K2SnBrClI4 (I4mm)

This crystal was built from Cs2SnBr2I4 (I4/mmm; itself made from Cs2SnI6 by substitution) by replacing 50% of the Br by Cl in an ordered pattern, then replacing Cs by K.

Method
The geometry is from r2SCAN (VASP, 450 eV cutoff) under symmetry constraints. Single-point runs followed with the hybrid PBE0@PBE (GPAW). Values from PBEsol (VASP) follow a separate relaxation.

Computing times, on virtual CPUs of a shared server
Method | k-points | One run
r2SCAN (VASP) | 4×4×4 | not given
r2SCAN (GPAW) | 4×4×4 | 2.5 min on 8 CPUs
PBEsol (VASP) | 4×4×4 | not given
r2SCAN+D3(BJ) (GPAW) | 4×4×4 | 10 min on 6 CPUs
PBE0@PBE (GPAW) | 2×2×2 | 68 s on 2 CPUs
One run is the wall time to compute the 9-atom cell from scratch, at fixed geometry with those k-points, plus any analysis of its bands, orbitals and charges, which differs between methods.

A machine-learned potential finds that this structure, once disturbed, distorts and gains at least 27 meV per atom. Spin-orbit coupling is left out of the properties listed below, though the crystal holds I. The formation energy's elemental references include the Br2 molecule and the I2 molecule.

Properties
Method | Band gap (eV) | Formation energy (eV/atom) | Volume per atom (Å³) | Harmonic-mean electron mass (m_e)
r2SCAN | 0.80 | −1.262 | 39.20 | 0.292
PBE0@PBE | 2.00 | n/a | n/a | n/a
PBEsol | 0.26 | −1.142 | 37.50 | n/a

In r2SCAN the gap is direct; the valence edge is mainly I p; the conduction edge is mainly Sn s and I p. Local-orbital PBE in the program GPAW disagrees on the harmonic-mean electron mass, giving 0.513 m_e.

Stability
At 0 K, PBEsol finds it unstable, with imaginary vibration at the zone centre (down to 38i cm⁻¹).

Structure
data_K2SnBrClI4
_symmetry_space_group_name_H-M 'I4mm'
_symmetry_Int_Tables_number 107
_cell_length_a 8.247
_cell_length_b 8.247
_cell_length_c 10.374
_cell_angle_alpha 90
_cell_angle_beta 90
_cell_angle_gamma 90
loop_
_atom_site_label
_atom_site_fract_x
_atom_site_fract_y
_atom_site_fract_z
Cl1 0 0 0.239
Br1 0 0 0.7499
Sn1 0 0 0.0024
I1 0.2459 0.2459 0.0018
K1 0 0.5 0.2508